Triclinic Bi2Sb4Se9 from first principles

Bi2Sb4Se9 was built from Bi2Se3 (R-3m) by replacing 66.7% of the Bi by Sb in an ordered pattern.

The geometry is from HSE06+D3 (VASP, 450 eV cutoff) under symmetry constraints. Values from r2SCAN+D3(BJ) (VASP) and the machine-learned potential PET-OMat-S+D3(BJ) follow a separate relaxation.

Computing times, on virtual CPUs of a shared Intel Xeon server
Method | k-points | One run
HSE06+D3 (VASP) | 3×3×2 | 17 min on 16 CPUs
r2SCAN+D3(BJ) (VASP) | 4×4×3 | 5.7 min on 4 CPUs
TM (VASP) | 4×4×3 | 5.4 min on 4 CPUs
HSE12 (VASP) | 2×2×2 | 5.6 min on 12 CPUs
PET-OMat-S+D3(BJ) | n/a | under 1 s on 1 CPU
One run is the wall time to compute the 15-atom cell from scratch, at fixed geometry with those k-points, plus any analysis of its bands, orbitals and charges, which differs between methods. Semilocal runs correct the energies, forces and stresses of HSE06+D3 (VASP) for a coarse k-mesh, and a single run's time leaves them out.

Spin-orbit coupling is left out of the properties listed below, though the crystal holds Bi and Sb. HSE06+D3 (VASP): In tests on layered crystals, this functional mostly had a layer's own lattice within 1%, but put the layers 2 to 3% too far apart. The HSE06+D3 k-mesh is coarse, which can put its gap about 0.05 eV off.

data_Bi2Sb4Se9
_symmetry_space_group_name_H-M 'P-1'
_symmetry_Int_Tables_number 2
_cell_length_a 7.024
_cell_length_b 7.024
_cell_length_c 10.07
_cell_angle_alpha 96.7
_cell_angle_beta 96.7
_cell_angle_gamma 119.98
loop_
_atom_site_label
_atom_site_fract_x
_atom_site_fract_y
_atom_site_fract_z
Se1 0 0 0
Se2 0.3362 0.671 0.0001
Se3 0.2158 0.2321 0.6508
Se4 0.4334 0.1157 0.3493
Se5 0.1323 0.4666 0.3493
Sb1 0.3984 0.3981 0.1961
Bi1 0.7283 0.0627 0.1878
Sb2 0.0658 0.7328 0.1953

At 0 K, PET-OMat-S+D3(BJ) finds no imaginary vibration in a supercell of 60 atoms.

Property | HSE06+D3 | r2SCAN+D3(BJ) | PET-OMat-S+D3(BJ)
Band gap (eV) | 0.58 | 0.30 | n/a
Formation energy (eV/atom) | n/a | −0.331 | −0.321
Volume per atom (Å³) | 27.90 | 27.79 | 27.08
Bulk modulus (GPa) | n/a | n/a | 37
Harmonic-mean electron mass (m_e) | n/a | 0.142 | n/a

In HSE06+D3 the valence edge is mainly Se p and Sb s; the conduction edge is mainly Sb p, Bi p and Se s. Rev-vdW-DF2 in the program VASP disagrees on the band gap, giving 0.00 eV.